Relaxed structures: Cu2SiTe3

In Cu2SiTe3, one Te atom in 18 (site 3 of 3) was replaced by As, Sb or I. All runs used one cell of 36 atoms, in which the atoms and the lattice relaxed.

As substituting for Te (site 3 of 3) in Cu2SiTe3 (Cc), 1 in 18, relaxed in r2SCAN:
36
Lattice="-1.2324 -6.2592 -6.8026 -1.2343 6.2682 -6.8106 9.5723 0.0029 -6.8297" pbc="T T T"
Te 7.006 1.053 -17.877
Cu 5.967 -1.052 -16.846
As 5.81 -1.041 -14.496
Te 2.342 1.057 -14.526
Te 5.86 3.123 -14.516
Si 1.027 -1.058 -13.756
Si 8.015 -1.074 -13.839
Cu 4.754 -2.993 -13.714
Cu 4.828 0.924 -13.665
Cu 8.256 3.096 -13.656
Cu 8.331 -5.191 -13.623
Te 4.706 -3.13 -11.154
Te 8.324 -1.049 -11.177
Te 1.126 -1.049 -11.116
Te 4.655 1.062 -11.106
Te 1.101 3.118 -11.108
Te 8.276 3.133 -11.108
Te 4.775 5.23 -11.111
Si 3.459 -5.177 -10.352
Si 7.058 1.057 -10.35
Si -0.159 1.079 -10.314
Cu -0.136 -3.099 -10.219
Cu 7.086 -3.086 -10.244
Cu 3.56 -1.056 -10.219
Cu 3.5 3.177 -10.248
Te -0.129 -3.083 -7.68
Te 3.457 -1.061 -7.671
Te -0.087 1.02 -7.698
Te 7.139 1.091 -7.72
Te 3.536 3.16 -7.704
Te -0.158 5.204 -7.673
Si 5.873 -1.066 -6.941
Cu 2.28 -3.172 -6.839
Cu 2.359 1.074 -6.822
Te 2.275 1.064 -4.272
Cu 1.172 -1.063 -3.413

As substituting for Te (site 3 of 3) in Cu2SiTe3 (Cc), 1 in 18, relaxed in PBEsol:
36
Lattice="-1.2153 -6.2081 -6.7506 -1.2169 6.214 -6.7558 9.5056 0.0016 -6.7883" pbc="T T T"
Te 6.954 1.046 -17.752
Cu 5.938 -1.041 -16.732
As 5.746 -1.039 -14.399
Te 2.353 1.056 -14.403
Te 5.837 3.07 -14.421
Si 1.036 -1.058 -13.65
Si 7.962 -1.072 -13.745
Cu 4.722 -2.991 -13.619
Cu 4.794 0.919 -13.558
Cu 8.205 3.058 -13.561
Cu 8.284 -5.157 -13.524
Te 4.693 -3.081 -11.088
Te 8.287 -1.052 -11.098
Te 1.142 -1.054 -11.019
Te 4.612 1.058 -11.03
Te 1.117 3.113 -11.032
Te 8.233 3.128 -11.041
Te 4.77 5.176 -11.017
Si 3.45 -5.129 -10.275
Si 7.019 1.05 -10.278
Cu 7.044 -3.052 -10.178
Si -0.141 1.073 -10.231
Cu 3.488 3.16 -10.175
Cu -0.122 -3.067 -10.141
Cu 3.545 -1.044 -10.141
Te 7.105 1.093 -7.657
Te 3.523 3.105 -7.657
Te -0.111 -3.078 -7.627
Te 3.42 -1.06 -7.621
Te -0.07 1.014 -7.623
Te -0.17 5.151 -7.618
Si 5.84 -1.062 -6.893
Cu 2.27 -3.156 -6.791
Cu 2.346 1.055 -6.768
Te 2.245 1.06 -4.244
Cu 1.169 -1.049 -3.385

As substituting for Te (site 3 of 3) in Cu2SiTe3 (Cc), 1 in 18, relaxed in HSE06:
36
Lattice="-1.2686 -6.3007 -6.8195 -1.2704 6.3033 -6.8214 9.5794 -0.0003 -6.7941" pbc="T T T"
Te 6.971 1.051 -17.846
Cu 5.926 -1.079 -16.84
Te 2.277 1.031 -14.567
As 5.789 -1.05 -14.465
Te 5.809 3.179 -14.488
Si 0.963 -1.058 -13.776
Si 7.988 -1.077 -13.817
Cu 4.709 -3.026 -13.711
Cu 4.802 0.941 -13.655
Cu 8.31 -5.219 -13.603
Cu 8.227 3.101 -13.632
Te 1.07 -1.032 -11.156
Te 8.297 -1.032 -11.177
Te 4.665 -3.191 -11.135
Te 4.64 1.063 -11.08
Te 1.041 3.092 -11.101
Te 8.248 3.109 -11.066
Te 4.729 5.284 -11.135
Si 3.416 -5.227 -10.361
Si 7.027 1.047 -10.339
Si -0.216 1.066 -10.333
Cu -0.186 -3.117 -10.23
Cu 7.065 -3.103 -10.224
Cu 3.536 -1.079 -10.213
Cu 3.46 3.196 -10.241
Te -0.175 -3.07 -7.675
Te -0.131 0.994 -7.735
Te 7.122 1.063 -7.726
Te 3.505 3.213 -7.679
Te -0.17 5.233 -7.661
Te 3.457 -1.07 -7.646
Si 5.854 -1.062 -6.931
Cu 2.252 -3.201 -6.839
Cu 2.342 1.088 -6.818
Te 2.286 1.068 -4.247
Cu 1.167 -1.084 -3.412

Sb substituting for Te (site 3 of 3) in Cu2SiTe3 (Cc), 1 in 18, relaxed in r2SCAN:
36
Lattice="-1.2399 -6.2743 -6.834 -1.2412 6.2864 -6.8449 9.6252 0.005 -6.8623" pbc="T T T"
Te 7.067 1.082 -17.988
Cu 5.976 -1.049 -17.101
Sb 5.767 -1.045 -14.591
Te 2.308 1.068 -14.583
Te 5.899 3.138 -14.592
Si 8.181 -1.065 -13.87
Si 1.02 -1.062 -13.803
Cu 4.674 -3.14 -13.721
Cu 4.744 1.059 -13.673
Cu 8.305 3.102 -13.739
Te 4.738 -3.146 -11.183
Te 1.14 -1.052 -11.165
Te 8.397 -1.042 -11.199
Te 1.108 3.129 -11.156
Te 8.35 3.129 -11.189
Te 4.785 5.244 -11.194
Te 4.679 1.079 -11.122
Si 3.483 -5.193 -10.384
Si -0.149 1.078 -10.369
Si 7.103 1.074 -10.403
Cu -0.124 -3.108 -10.269
Cu 7.136 -3.089 -10.293
Cu 3.582 -1.061 -10.269
Cu 3.509 3.203 -10.291
Te 7.187 1.09 -7.758
Te -0.089 -3.096 -7.724
Te 3.488 -1.066 -7.716
Te -0.05 1.039 -7.74
Te 3.507 3.16 -7.745
Te -0.156 5.22 -7.702
Si 5.908 -1.067 -6.994
Cu 2.299 -3.16 -6.853
Cu -1.237 -5.194 -6.841
Cu 2.382 1.056 -6.838
Te 2.306 1.063 -4.285
Cu 1.196 -1.062 -3.411

Sb substituting for Te (site 3 of 3) in Cu2SiTe3 (Cc), 1 in 18, relaxed in PBEsol:
36
Lattice="-1.2214 -6.219 -6.7831 -1.2233 6.2297 -6.7926 9.5604 0.0037 -6.8244" pbc="T T T"
Te 7.017 1.077 -17.872
Cu 5.956 -1.037 -16.99
Sb 5.714 -1.044 -14.499
Te 2.32 1.066 -14.466
Te 5.882 3.081 -14.504
Si 8.129 -1.063 -13.779
Si 1.03 -1.06 -13.699
Cu 8.258 3.063 -13.651
Cu 4.641 -3.134 -13.627
Cu 4.716 1.05 -13.568
Te 4.729 -3.092 -11.119
Te 1.157 -1.057 -11.071
Te 8.362 -1.044 -11.122
Te 1.123 3.123 -11.084
Te 8.312 3.121 -11.129
Te 4.779 5.189 -11.11
Te 4.636 1.077 -11.047
Si 3.477 -5.14 -10.31
Si -0.132 1.072 -10.289
Si 7.065 1.068 -10.335
Cu -0.11 -3.076 -10.194
Cu 7.097 -3.053 -10.23
Cu 3.567 -1.047 -10.195
Cu 3.496 3.187 -10.223
Te -0.072 -3.089 -7.676
Te 3.453 -1.065 -7.671
Te -0.031 1.034 -7.668
Te 7.155 1.092 -7.7
Te 3.492 3.105 -7.705
Te -0.167 5.167 -7.65
Si 5.877 -1.064 -6.952
Cu -1.218 -5.155 -6.786
Cu 2.289 -3.14 -6.807
Cu 2.372 1.036 -6.786
Te 2.278 1.059 -4.261
Cu 1.195 -1.046 -3.383

Sb substituting for Te (site 3 of 3) in Cu2SiTe3 (Cc), 1 in 18, relaxed in HSE06:
36
Lattice="-1.2809 -6.3161 -6.8446 -1.2812 6.327 -6.8546 9.6294 0.0053 -6.8162" pbc="T T T"
Te 7.024 1.088 -17.929
Cu 5.91 -1.065 -17.089
Te 2.236 1.044 -14.62
Te 5.843 3.205 -14.552
Sb 5.732 -1.051 -14.549
Si 0.946 -1.056 -13.815
Si 8.141 -1.058 -13.834
Cu 4.617 -3.173 -13.71
Cu 4.706 1.086 -13.66
Cu 8.27 3.116 -13.695
Te 4.69 -3.205 -11.155
Te 1.075 -1.029 -11.197
Te 8.365 -1.019 -11.19
Te 4.729 5.304 -11.211
Te 4.664 1.078 -11.09
Te 1.041 3.106 -11.142
Te 8.315 3.112 -11.124
Si 3.431 -5.241 -10.387
Si -0.21 1.072 -10.378
Si 7.069 1.066 -10.38
Cu -0.18 -3.124 -10.268
Cu 7.109 -3.099 -10.262
Cu 3.551 -1.082 -10.254
Cu 3.466 3.221 -10.283
Te -0.095 1.02 -7.771
Te 7.168 1.065 -7.758
Te -0.137 -3.076 -7.708
Te 3.486 -1.073 -7.683
Te 3.47 3.219 -7.719
Te -0.173 5.256 -7.681
Si 5.886 -1.059 -6.978
Cu -1.264 -5.215 -6.844
Cu 2.274 -3.191 -6.846
Cu 2.365 1.073 -6.828
Te 2.313 1.069 -4.256
Cu 1.192 -1.082 -3.402

I substituting for Te (site 3 of 3) in Cu2SiTe3 (Cc), 1 in 18, spin-polarized, relaxed in r2SCAN:
36
Lattice="-1.3212 -6.2917 -6.8803 -1.2849 6.2989 -6.8935 9.6177 0.0348 -6.8211" pbc="T T T"
Te 6.976 1.106 -17.994
Cu 5.792 -1.054 -17.372
I 5.532 -1.08 -14.742
Te 2.164 1.104 -14.68
Te 5.848 3.192 -14.613
Si 0.909 -1.046 -13.86
Cu 4.441 -3.285 -13.716
Si 8.238 -0.952 -13.718
Cu 4.563 1.172 -13.734
Cu 8.26 3.161 -13.735
Te 4.665 5.243 -11.267
Te 4.68 -3.155 -11.189
Te 1.08 -1.047 -11.22
Te 4.668 1.057 -11.175
Te 1.031 3.129 -11.231
Te 8.336 3.123 -11.177
Te 8.44 -1.038 -11.044
Si 3.387 -5.196 -10.433
Si -0.213 1.08 -10.432
Si 7.085 1.07 -10.389
Cu 3.438 3.163 -10.354
Cu -0.214 -3.081 -10.305
Cu 7.077 -3.078 -10.268
Cu 3.521 -1.052 -10.304
Te -0.184 -3.063 -7.753
Te -0.044 1.106 -7.818
Te 3.432 3.183 -7.796
Te 3.435 -1.05 -7.743
Te 7.171 1.073 -7.744
Te -0.178 5.265 -7.701
Si 5.845 -1.059 -6.998
Cu 2.214 -3.137 -6.88
Cu -1.31 -5.173 -6.85
Cu 2.364 1.079 -6.837
Te 2.294 1.092 -4.277
Cu 1.266 -1.056 -3.348

I substituting for Te (site 3 of 3) in Cu2SiTe3 (Cc), 1 in 18, spin-polarized, relaxed in PBEsol:
36
Lattice="-1.2974 -6.2317 -6.8244 -1.2599 6.246 -6.8445 9.5445 0.0394 -6.7893" pbc="T T T"
Te 6.93 1.107 -17.878
Cu 5.782 -1.029 -17.201
I 5.511 -1.084 -14.614
Te 2.18 1.112 -14.566
Te 5.835 3.141 -14.537
Si 0.922 -1.029 -13.754
Si 8.169 -0.924 -13.657
Cu 8.21 3.138 -13.654
Cu 8.248 -5.093 -13.577
Cu 4.43 -3.256 -13.624
Cu 4.557 1.148 -13.648
Te 1.052 3.136 -11.171
Te 4.665 5.19 -11.175
Te 4.664 -3.098 -11.123
Te 1.102 -1.046 -11.117
Te 4.623 1.059 -11.113
Te 8.288 3.126 -11.125
Te 8.388 -1.04 -10.995
Si 3.379 -5.142 -10.358
Si -0.18 1.086 -10.353
Si 7.043 1.068 -10.329
Cu 3.425 3.15 -10.297
Cu -0.202 -3.039 -10.22
Cu 7.03 -3.037 -10.213
Cu 3.508 -1.028 -10.23
Te 3.426 3.146 -7.768
Te -0.175 -3.054 -7.698
Te 3.396 -1.04 -7.699
Te -0.003 1.12 -7.747
Te 7.134 1.069 -7.694
Te -0.191 5.219 -7.667
Si 5.809 -1.059 -6.95
Cu 2.198 -3.106 -6.841
Cu 2.371 1.077 -6.784
Te 2.258 1.096 -4.256
Cu 1.254 -1.034 -3.337
